Relaxed structures: Li4In2Al2Se3S5

Biaxial strain was applied to Li4In2Al2Se3S5 in the (100) plane. Positive strain is tensile. Indices refer to the conventional cell of the ordered crystal (P1). On the tetragonal axes of the simpler crystal in which S and Se aren't told apart, (100) is of the type {112}. The atoms and the rest of the lattice relaxed, so that the only stress is the imposed one.

Li4In2Al2Se3S5 (P1), relaxed in PBEsol (VASP):
16
Lattice="1.9053 0.0775 -6.4725 -6.765 -0.0008 0.014 -0.1224 8.0971 0.001" pbc="T T T"
In -4.894 4.137 -6.451
Li -1.555 2.008 -6.421
S -1.436 6.151 -4.205
Se -4.847 0.099 -4.056
S -1.229 2.06 -3.98
Se -4.778 4.057 -3.886
Li -2.332 4.095 -3.338
Al 0.888 2.062 -3.183
In -2.55 8.128 -3.209
Li 0.75 6.112 -3.139
S -5.729 2.02 -0.915
Se -2.469 4.127 -0.828
S -5.632 6.119 -0.728
S -2.46 8.005 -0.739
Li -0.126 8.096 -0.116
Al -3.489 6.13 0.007

Li4In2Al2Se3S5 (P1), -0.5% biaxial strain in the (100) plane, relaxed in PBEsol (VASP):
16
Lattice="1.8948 0.0784 -6.4931 -6.7308 -0.0009 0.013 -0.1217 8.0569 -0.0006" pbc="T T T"
In -4.87 4.115 -6.47
Li -1.55 1.996 -6.435
S -1.425 6.119 -4.228
Se -4.827 0.093 -4.074
S -1.227 2.056 -3.997
Se -4.749 4.043 -3.906
Li -2.318 4.08 -3.342
Al 0.884 2.054 -3.193
In -2.537 8.087 -3.217
Li 0.742 6.08 -3.142
S -5.696 2.007 -0.927
Se -2.461 4.099 -0.835
S -5.608 6.094 -0.735
S -2.442 7.97 -0.749
Li -0.002 0.003 -0.11
Al -3.471 6.1 0.006

Li4In2Al2Se3S5 (P1), +0.5% biaxial strain in the (100) plane, relaxed in PBEsol (VASP):
16
Lattice="1.9151 0.0767 -6.452 -6.7984 -0.0009 0.0145 -0.1229 8.1379 0.0025" pbc="T T T"
Li -1.56 2.02 -6.407
In -4.917 4.16 -6.434
S -1.446 6.185 -4.183
Se -4.866 0.106 -4.038
S -1.231 2.064 -3.963
Se -4.806 4.071 -3.868
Li -2.346 4.111 -3.334
Al 0.892 2.071 -3.173
In -2.562 8.17 -3.2
Li 0.758 6.144 -3.137
S -5.762 2.034 -0.904
Se -2.476 4.155 -0.82
S -5.655 6.145 -0.721
S -2.476 8.041 -0.73
Li -0.127 8.133 -0.121
Al -3.507 6.16 0.008

Li4In2Al2Se3S5 (P1), +1% biaxial strain in the (100) plane, relaxed in PBEsol (VASP):
16
Lattice="1.925 0.076 -6.4318 -6.8322 -0.0009 0.015 -0.1236 8.1784 0.0039" pbc="T T T"
Li -1.566 2.032 -6.394
S -1.457 6.218 -4.161
Se -4.886 0.112 -4.021
S -1.234 2.069 -3.946
Se -4.835 4.084 -3.85
Li -2.36 4.127 -3.33
Al 0.896 2.079 -3.164
In -2.574 8.212 -3.192
Li 0.765 6.176 -3.134
S -5.795 2.049 -0.894
Se -2.484 4.183 -0.813
S -5.679 6.171 -0.714
S -2.493 8.076 -0.722
Li -0.129 8.17 -0.126
In -6.866 4.106 0.015
Al -3.524 6.19 0.008

Li4In2Al2Se3S5 (P1), +1% biaxial strain in the (100) plane, other dimensions held, relaxed in PBEsol (VASP):
16
Lattice="1.9237 0.0782 -6.4724 -6.8322 -0.0009 0.0138 -0.1236 8.1784 0.0011" pbc="T T T"
Li -1.568 2.032 -6.43
S -1.458 6.222 -4.2
Se -4.885 0.114 -4.045
S -1.235 2.068 -3.97
Se -4.836 4.084 -3.887
Li -2.36 4.132 -3.346
Al 0.894 2.081 -3.184
Li 0.764 6.176 -3.151
In -2.574 8.212 -3.212
S -5.795 2.051 -0.912
Se -2.483 4.184 -0.818
S -5.679 6.169 -0.721
S -2.493 8.074 -0.738
Li -0.129 8.173 -0.122
In -6.866 4.104 0.015
Al -3.525 6.191 0.007
